Relaxed structures: NaAlSe2

In NaAlSe2, a fraction x of the Se atoms was replaced by S. Every composition used one cell of 8 atoms with 4 of these sites, and the atoms and the lattice relaxed.

NaAlSe2 (C2/c), relaxed in PBEsol (our DFT code):
{"group": "C2/c", "cell": {"a": 8.724, "b": 8.848, "c": 6.245, "beta": 126.82}, "sites": [["Al", "4e", 0, 0.4892, 0.25], ["Na", "4e", 0, 0.0957, 0.75], ["Se", "8f", 0.1944, 0.361, 0.6749]]}

NaAlSe2 (C2/c), relaxed in LDA (VASP) (doubtful: it relaxed to a cell whose proportions differ from the given one's by over 8%):
{"group": "C2/c", "cell": {"a": 8.77, "b": 8.383, "c": 6.225, "beta": 127.78}, "sites": [["Al", "4e", 0, 0.4881, 0.25], ["Na", "4e", 0, 0.08, 0.75], ["Se", "8f", 0.1942, 0.3532, 0.6799]]}

NaAlSe2 (C2/c), relaxed in BLYP (SIESTA):
{"group": "C2/c", "cell": {"a": 9.226, "b": 9.873, "c": 6.387, "beta": 127.6}, "sites": [["Al", "4e", 0, 0.4907, 0.25], ["Na", "4e", 0, 0.1308, 0.75], ["Se", "8f", 0.1878, 0.373, 0.6771]]}

Na2Al2Se3S (P1), relaxed in PBEsol (our DFT code):
8
Lattice="-6.1567 0.0419 0.0108 0.1435 -6.183 0.0057 2.5721 2.6297 4.9449" pbc="T T T"
S -4.493 -2.961 0.861
Al -2.31 -2.472 1.247
Na -4.936 -0.012 1.233
Se -1.878 -0.138 1.631
Se -1.594 -3.338 3.373
Na 1.417 -3.584 3.64
Al -1.16 -1 3.77
Se 1.189 -0.541 4.092

Na2Al2Se3S (P1), relaxed in r2SCAN (our DFT code):
8
Lattice="-6.2689 0.1256 0.0048 0.2291 -6.3498 0.0345 2.588 2.6423 4.9223" pbc="T T T"
S -4.497 -2.979 0.868
Na -4.968 -0.067 1.22
Al -2.32 -2.497 1.254
Se -1.867 -0.172 1.629
Se -1.613 -3.357 3.378
Na 1.433 -3.657 3.646
Al -1.158 -1.03 3.767
Se 1.183 -0.569 4.085

NaAlSeS (C2), relaxed in PBEsol (our DFT code):
{"group": "C2", "cell": {"a": 8.455, "b": 8.801, "c": 6.088, "beta": 126.24}, "sites": [["Al", "2a", 0, 0.5175, 0], ["Al", "2b", 0, 0.4919, 0.5], ["Na", "2a", 0, 0.1064, 0], ["Na", "2b", 0, 0.8975, 0.5], ["S", "4c", 0.186, 0.6302, 0.4178], ["Se", "4c", 0.2022, 0.3631, 0.9282]]}

NaAlSeS (C2), relaxed in r2SCAN (our DFT code):
{"group": "C2", "cell": {"a": 8.529, "b": 9.079, "c": 6.084, "beta": 126.41}, "sites": [["Al", "2a", 0, 0.5168, 0], ["Al", "2b", 0, 0.4935, 0.5], ["Na", "2a", 0, 0.1133, 0], ["Na", "2b", 0, 0.8859, 0.5], ["S", "4c", 0.1839, 0.6264, 0.4173], ["Se", "4c", 0.2004, 0.3689, 0.9283]]}

NaAlSeS (C2), relaxed in LDA (VASP) (doubtful: it relaxed to a cell whose proportions differ from the given one's by over 8%):
{"group": "C2", "cell": {"a": 8.429, "b": 8.366, "c": 6.073, "beta": 127.02}, "sites": [["Al", "2a", 0, 0.4901, 0], ["Al", "2b", 0, 0.5196, 0.5], ["Na", "2a", 0, 0.9116, 0], ["Na", "2b", 0, 0.095, 0.5], ["S", "4c", 0.1879, 0.6357, 0.923], ["Se", "4c", 0.2029, 0.3562, 0.4328]]}

Na2Al2SeS3 (P1), relaxed in PBEsol (our DFT code):
8
Lattice="-6.0339 0.0863 0.0082 0.1857 -6.05 0.0153 2.503 2.5468 4.8432" pbc="T T T"
S -4.404 -2.907 0.874
Al -2.202 -2.447 1.227
Na -4.777 -0.002 1.199
Se -1.797 -0.095 1.577
S -1.552 -3.18 3.28
Na 1.379 -3.508 3.581
Al -1.113 -0.994 3.693
S 1.085 -0.535 4.035

Na2Al2SeS3 (P1), relaxed in r2SCAN (our DFT code):
8
Lattice="-6.136 0.1417 0.0049 0.2425 -6.1905 0.0354 2.5249 2.5669 4.8159" pbc="T T T"
S -4.418 -2.939 0.877
Al -2.223 -2.478 1.228
Na -4.818 -0.014 1.193
Se -1.799 -0.136 1.57
S -1.566 -3.208 3.274
Na 1.386 -3.552 3.579
Al -1.113 -1.031 3.682
S 1.078 -0.571 4.021

NaAlS2 (C2/c), relaxed in HSE06 (our DFT code):
{"group": "C2/c", "cell": {"a": 8.394, "b": 9.069, "c": 5.93, "beta": 126.49}, "sites": [["Al", "4e", 0, 0.4879, 0.25], ["Na", "4e", 0, 0.122, 0.75], ["S", "8f", 0.189, 0.3759, 0.6726]]}

NaAlS2 (C2/c), relaxed in PBEsol (our DFT code):
{"group": "C2/c", "cell": {"a": 8.244, "b": 8.609, "c": 5.953, "beta": 126.2}, "sites": [["Al", "4e", 0, 0.4846, 0.75], ["Na", "4e", 0, 0.1082, 0.25], ["S", "8f", 0.1937, 0.37, 0.1742]]}
